Relaxed structures: TaGeTe4

Sheets with different numbers of (010) layers were taken from layered TaGeTe4, stacked as in the bulk. Indices refer to the conventional cell of the ordered crystal (Cmc21). Each sheet stands free in vacuum, and its atoms and in-plane lattice relaxed.

TaGeTe4 (Cmc21), relaxed in rVV10:
{"group": "Cmc2_1", "cell": {"a": 3.897, "b": 16.396, "c": 11.073}, "sites": [["Ge", "4a", 0, 0.2303, 0.9932], ["Ta", "4a", 0, 0.3523, 0.8122], ["Te", "4a", 0, 0.0221, 0.2589], ["Te", "4a", 0, 0.1132, 0.5006], ["Te", "4a", 0, 0.2717, 0.236], ["Te", "4a", 0, 0.3831, 0.539]]}

A sheet of TaGeTe4 (Cmc21), 1 layer, relaxed in r2SCAN+D3(BJ):
12
Lattice="10.8449 0 0 0 3.8293 0 0 0 20.4701" pbc="T T F"
Te 8.212 0 6.615
Te 5.412 0 7.914
Te 10.426 1.915 8.175
Ta 7.439 1.915 8.547
Te 2.791 1.915 9.88
Ge 10.835 0 10.038
Ge 5.413 1.915 10.432
Te 8.214 0 10.59
Ta 2.017 0 11.924
Te 5.004 0 12.295
Te 10.835 1.915 12.556
Te 2.789 1.915 13.855

A sheet of TaGeTe4 (Cmc21), 1 layer, relaxed in rVV10:
12
Lattice="11.028 0 0 0 3.8591 0 0 0 20.4701" pbc="T T F"
Te 8.377 0 6.501
Te 5.494 0 7.844
Te 10.601 1.93 8.1
Ta 7.567 1.93 8.464
Te 2.811 1.93 9.909
Ge 0 0 10.048
Ge 5.514 1.93 10.422
Te 8.325 0 10.562
Ta 2.053 0 12.007
Te 5.087 0 12.37
Te 11.008 1.93 12.626
Te 2.863 1.93 13.97

A sheet of TaGeTe4 (Cmc21), 2 layers, relaxed in r2SCAN+D3(BJ):
24
Lattice="10.8702 0 0 0 3.8267 0 0 0 28.665" pbc="T T F"
Te 8.279 0 6.658
Te 5.42 0 8.006
Te 10.459 1.913 8.186
Ta 7.471 1.913 8.583
Te 2.831 1.913 9.905
Ge 0.032 0 10.011
Ge 5.451 1.913 10.483
Te 8.28 0 10.63
Ta 2.036 0 11.907
Te 5.005 0 12.336
Te 0.016 1.913 12.558
Te 2.553 1.913 13.956
Te 7.988 1.913 14.709
Te 5.451 1.913 16.107
Te 10.44 0 16.329
Ta 7.471 0 16.758
Te 2.845 0 18.035
Ge 0.015 1.913 18.182
Ge 5.467 0 18.654
Te 8.267 1.913 18.76
Ta 2.035 1.913 20.082
Te 5.024 1.913 20.479
Te 10.855 0 20.659
Te 2.844 0 22.007

A sheet of TaGeTe4 (Cmc21), 2 layers, relaxed in rVV10:
24
Lattice="11.0413 0 0 0 3.8888 0 0 0 28.665" pbc="T T F"
Te 8.384 0 6.517
Te 5.5 0 7.893
Te 10.63 1.944 8.045
Ta 7.584 1.944 8.475
Ge 0.052 0 9.928
Te 2.872 1.944 9.87
Ge 5.557 1.944 10.469
Te 8.398 0 10.551
Ta 2.068 0 11.912
Te 5.088 0 12.367
Te 11.036 1.944 12.518
Te 2.616 1.944 13.985
Te 8.137 1.944 14.68
Te 5.516 1.944 16.147
Te 10.608 0 16.298
Ta 7.588 0 16.753
Te 2.877 0 18.114
Ge 0.037 1.944 18.196
Ge 5.572 0 18.737
Te 8.392 1.944 18.795
Ta 2.063 1.944 20.19
Te 5.109 1.944 20.62
Te 11.021 0 20.772
Te 2.863 0 22.148
